Ca4CdSnPb (R3m)

Ca4CdSnPb was built from Ca4ZnSn2 (R-3m) by replacing Zn by Cd, then making a 1 + 1 superlattice of Sn and Pb (0001) planes (on the ordered crystal's own axes).

r2SCAN: meta-GGA DFT (VASP), gave the structure
PBEsol: plane-wave DFT (VASP), relaxed for itself
MACE-MPA-0: machine-learned potential, relaxed for itself

Computing times, on virtual CPUs of a shared AMD EPYC server
Method | k-points | One run
r2SCAN (VASP) | 9×9×9 | not given
r2SCAN (GPAW) | 9×9×9 | 48 min on 8 CPUs
PBEsol (VASP) | 9×9×9 | not given
r2SCAN+rVV10 (VASP) | 9×9×9 | not given
OFR2 (VASP) | 9×9×9 | not given
MACE-MPA-0 | n/a | under 1 s on 1 CPU
One run is the wall time to compute the 7-atom cell from scratch, at fixed geometry with those k-points, plus any analysis of its bands, orbitals and charges, which differs between methods.

The density of states is a broadened average over interpolated bands, and can be 20% or more from the value at the Fermi level itself.

The crystal is trigonal (R3m). Its primitive cell in extended XYZ format, in Å:
7
Lattice="5.4045 0 0 -2.7022 4.6804 0 2.7022 1.5601 8.8079" pbc="T T T"
Ca 2.702 4.68 3.283
Ca 2.702 1.56 5.484
Ca 0 3.12 1.137
Ca 5.404 3.12 7.717
Cd 2.702 1.56 8.798
Pb 2.702 4.68 6.568
Sn 2.702 1.56 2.244

Property | Method and value
Formation energy (eV/atom) | r2SCAN gives −0.645, PBEsol gives −0.567, MACE-MPA-0 gives −0.529
Volume per atom (Å³) | r2SCAN gives 31.83, PBEsol gives 30.74, MACE-MPA-0 gives 31.94
Bulk modulus (GPa) | MACE-MPA-0 gives 31
Density of states within 0.4 eV of E_F (states/eV per atom) | r2SCAN gives 0.22, PBEsol gives 0.27

It has no band gap in r2SCAN.

At 0 K, MACE-MPA-0 finds no imaginary vibration in a supercell of 28 atoms.